Relaxed structures: Cu2CdTiTe4

A uniaxial stress strained Cu2CdTiTe4 along [110]. Positive strain is tensile. Indices refer to the conventional cell of the ordered crystal (I-42m). On the tetragonal axes of the simpler crystal in which Cd and Ti aren't told apart, [110] is of the type <100>. The atoms and the rest of the lattice relaxed, so that the only stress is the imposed one.

Cu2CdTiTe4 (I-42m), relaxed in PBEsol (CP2K):
{"group": "I-42m", "cell": {"a": 6.137, "c": 12.206}, "sites": [["Cd", "2a", 0, 0, 0], ["Cu", "4d", 0, 0.5, 0.25], ["Te", "8i", 0.2357, 0.2357, 0.6364], ["Ti", "2b", 0, 0, 0.5]]}

Cu2CdTiTe4 (I-42m), -1% uniaxial strain along [110], relaxed in PBE (VASP):
{"group": "Fmm2", "cell": {"a": 8.696, "b": 8.794, "c": 12.374}, "sites": [["Cd", "4a", 0, 0, 0.9993], ["Cu", "8b", 0.25, 0.25, 0.2493], ["Te", "8c", 0, 0.2345, 0.3651], ["Te", "8d", 0.2345, 0, 0.6361], ["Ti", "4a", 0, 0, 0.4996]]}

Cu2CdTiTe4 (I-42m), -1% uniaxial strain along [110], relaxed in PBEsol (CP2K):
{"group": "Fmm2", "cell": {"a": 8.592, "b": 8.69, "c": 12.282}, "sites": [["Cd", "4a", 0, 0, 0.9992], ["Cu", "8b", 0.25, 0.25, 0.2494], ["Te", "8c", 0, 0.2357, 0.3643], ["Te", "8d", 0.2357, 0, 0.637], ["Ti", "4a", 0, 0, 0.4995]]}

Cu2CdTiTe4 (I-42m), -0.5% uniaxial strain along [110], relaxed in PBE (VASP):
{"group": "Fmm2", "cell": {"a": 8.74, "b": 8.789, "c": 12.338}, "sites": [["Cd", "4a", 0, 0, 0.9996], ["Cu", "8b", 0.25, 0.25, 0.2497], ["Te", "8c", 0, 0.2345, 0.3648], ["Te", "8d", 0.2345, 0, 0.6359], ["Ti", "4a", 0, 0, 0.4998]]}

Cu2CdTiTe4 (I-42m), -0.5% uniaxial strain along [110], relaxed in PBEsol (CP2K):
{"group": "Fmm2", "cell": {"a": 8.636, "b": 8.685, "c": 12.245}, "sites": [["Cd", "4a", 0, 0, 0.9996], ["Cu", "8b", 0.25, 0.25, 0.2497], ["Te", "8c", 0, 0.2358, 0.3639], ["Te", "8d", 0.2357, 0, 0.6367], ["Ti", "4a", 0, 0, 0.4998]]}

Cu2CdTiTe4 (I-42m), +0.5% uniaxial strain along [110], relaxed in PBE (VASP):
{"group": "Fmm2", "cell": {"a": 8.779, "b": 8.828, "c": 12.264}, "sites": [["Cd", "4a", 0, 0, 0.9996], ["Cu", "8b", 0.25, 0.25, 0.2497], ["Te", "8c", 0, 0.2345, 0.3647], ["Te", "8d", 0.2345, 0, 0.6359], ["Ti", "4a", 0, 0, 0.4998]]}

Cu2CdTiTe4 (I-42m), +0.5% uniaxial strain along [110], relaxed in PBEsol (CP2K):
{"group": "Fmm2", "cell": {"a": 8.675, "b": 8.723, "c": 12.169}, "sites": [["Cd", "4a", 0, 0, 0.9996], ["Cu", "8b", 0.25, 0.25, 0.2497], ["Te", "8c", 0, 0.2358, 0.3639], ["Te", "8d", 0.2357, 0, 0.6367], ["Ti", "4a", 0, 0, 0.4997]]}

Cu2CdTiTe4 (I-42m), +1% uniaxial strain along [110], relaxed in PBE (VASP):
{"group": "Fmm2", "cell": {"a": 8.774, "b": 8.872, "c": 12.228}, "sites": [["Cd", "4a", 0, 0, 0.9993], ["Cu", "8b", 0.25, 0.25, 0.2494], ["Te", "8c", 0, 0.2346, 0.365], ["Te", "8d", 0.2345, 0, 0.6362], ["Ti", "4a", 0, 0, 0.4996]]}

Cu2CdTiTe4 (I-42m), +1% uniaxial strain along [110], relaxed in PBEsol (CP2K):
{"group": "Fmm2", "cell": {"a": 8.67, "b": 8.766, "c": 12.131}, "sites": [["Cd", "4a", 0, 0, 0.9993], ["Cu", "8b", 0.25, 0.25, 0.2494], ["Te", "8c", 0, 0.2358, 0.3642], ["Te", "8d", 0.2357, 0, 0.637], ["Ti", "4a", 0, 0, 0.4995]]}

Cu2CdTiTe4 (I-42m), +1% uniaxial strain along [110], other dimensions held, relaxed in PBE (VASP):
{"group": "Fmm2", "cell": {"a": 8.784, "b": 8.872, "c": 12.301}, "sites": [["Cd", "4a", 0, 0, 0.9994], ["Cu", "8b", 0.25, 0.25, 0.2494], ["Te", "8c", 0, 0.2344, 0.3651], ["Te", "8d", 0.2343, 0, 0.636], ["Ti", "4a", 0, 0, 0.4996]]}

Cu2CdTiTe4 (I-42m), +1% uniaxial strain along [110], other dimensions held, relaxed in PBEsol (CP2K):
{"group": "Fmm2", "cell": {"a": 8.679, "b": 8.766, "c": 12.207}, "sites": [["Cd", "4a", 0, 0, 0.9994], ["Cu", "8b", 0.25, 0.25, 0.2495], ["Te", "8c", 0, 0.2356, 0.3642], ["Te", "8d", 0.2355, 0, 0.6368], ["Ti", "4a", 0, 0, 0.4996]]}
